Crystal record: Zr10Pb7 (P-31m)

This crystal was modelled from Zr10Sn7 (P-31m) by replacing Sn by Pb.

Method
We optimised the atoms and lattice with plane-wave PBEsol in Quantum ESPRESSO, keeping the symmetry. We then ran SCAN (VASP) on the result. For comparison we relaxed it with the machine-learned potential PET-OMat-S.

Computing times, on virtual CPUs of a shared server
Method | k-points | One run
PBEsol (Quantum ESPRESSO) | 4×4×6 | 4.4 min on 16 CPUs
SCAN (VASP) | 4×4×6 | not given
PET-OMat-S | n/a | under 1 s on 1 CPU
One run is the wall time to compute the 17-atom cell from scratch, at fixed geometry with those k-points, plus any analysis of its bands, orbitals and charges, which differs between methods.

The density of states is a broadened average over interpolated bands, and can be 20% or more from the value at the Fermi level itself.

Properties
Property | PBEsol | PET-OMat-S | SCAN
Formation energy (eV/atom) | −0.348 | −0.271 | n/a
Volume per atom (Å³) | 22.88 | 23.86 | n/a
Bulk modulus (GPa) | n/a | 95 | n/a
Density of states within 0.4 eV of E_F (states/eV per atom) | 0.68 | n/a | 0.62

It has no band gap in PBEsol, and the states at the Fermi level are mainly Zr d.

Stability
At 0 K, PET-OMat-S finds no imaginary vibration in a supercell of 34 atoms.

Structure
The crystal is trigonal (P-31m). Its primitive cell in fractional coordinates:
a, b, c = 8.693, 8.693, 5.943 Å; α, β, γ = 90°, 90°, 120°
Zr 0.6667 0.3333 0.5
Zr 0.3333 0.6667 0.5
Zr 0.3333 0.6667 0
Zr 0.6667 0.3333 0
Zr 0.7316 0.7316 0.2281
Zr 0.2684 0 0.2281
Zr 0 0.2684 0.2281
Zr 0.2684 0.2684 0.7719
Zr 0.7316 0 0.7719
Zr 0 0.7316 0.7719
Pb 0.3858 0.3858 0.258
Pb 0.6142 0 0.258
Pb 0 0.6142 0.258
Pb 0.6142 0.6142 0.742
Pb 0.3858 0 0.742
Pb 0 0.3858 0.742
Pb 0 0 0.5